FeRh6B3 (Cm)

The starting structure is Materials Project mp-1225537.

VASP relaxed the atoms and the lattice in PBE, with PBE PAW potentials (B, Fe_pv, Rh_pv), a 520 eV cutoff, Gaussian smearing of 0.1 eV and 4×4×6 k-points along the computed cell's own vectors. The spins are collinear and spin–orbit coupling is left out, so no moment has an orbital part. An atom's moment is the part within a sphere round it, so the atoms' moments needn't add up to the cell's. In a test, such moments on V to Ni lay typically 0.2 to 0.4 μB from measured ordered moments. In a test, a search of spin orders like the one below ended with antiparallel spins for three in four known antiferromagnets, and with parallel ones for seven in eight ferromagnets.

Computing times, on virtual CPUs of a shared Intel Xeon server
Method | k-points | Work | Runs | Total CPU time
PBE (VASP) | 4×4×6 | 1 cell of 20 atoms, relaxed | 4 | 3.9 h
A total includes any relaxation, mostly from another method's geometry, and further runs for band edges, spin states, other properties or references, whose cells and meshes can differ.

The PBE formation energy is against the pure elements, each relaxed by the same method, and has no fitted corrections. In a test on known compounds, such values lay typically 0.05 eV per atom from measured enthalpies, and over 0.18 in one case of ten. It doesn't show whether the crystal is stable against other compounds.

The crystal is monoclinic, Cm (No. 8), with a = 12.962 Å, b = 7.502 Å, c = 4.755 Å, β = 90.2°. These and the sites are of the conventional cell, and the computed one has 20 atoms.

Element | Site | Position | Spin moment in PBE (μB)
B | 4b | 0.0945, 0.2775, 0.2317 | −0.04
B | 2a | 0.8153, 0, 0.2346 | −0.06
B | 4b | 0.4037, 0.2157, 0.7236 | −0.02
B | 2a | 0.1896, 0, 0.7171 | −0.02
Fe | 4b | 0.2288, 0.3228, 0.9563 | 2.72
Rh | 4b | 0.0632, 0.1879, 0.6404 | 0.22
Rh | 2a | 0.8711, 0, 0.6511 | 0.29
Rh | 4b | 0.4353, 0.3127, 0.1310 | 0.16
Rh | 2a | 0.1282, 0, 0.1250 | 0.19
Rh | 2a | 0.6672, 0, 0.4624 | 0.22
Rh | 2a | 0.3320, 0, 0.9486 | 0.15
Rh | 2a | 0.4570, 0, 0.4738 | 0.20
Rh | 4b | 0.2689, 0.1910, 0.4594 | 0.26
Rh | 2a | 0.5512, 0, 0.9780 | 0.34

Net spin moment of the 20-atom cell: PBE gives 7.82 μB
Formation energy: PBE gives −0.260 eV/atom
Volume: PBE gives 11.56 Å³ per atom

In PBE the state given has parallel spins, and no gap or one of under 0.1 eV. Its spins started with sizes of 3 μB on Fe. The crystal was first relaxed from a start with parallel spins, and one other pattern of signs was then tried at that geometry. The first state is the one given. The other had antiparallel spins that cancel, and lay 120 meV per atom of Fe above it. An order that wasn't tried may lie lower. The relaxation kept the symmetry of the atoms and their starting spins. Any distortions of under 0.02 Å were then averaged out.

The measured saturation moment per atom is 0.36 μB (Misse et al., 2011; on samples of about this composition whose sites are disordered; it includes the orbital moment), while PBE gives 0.39 μB.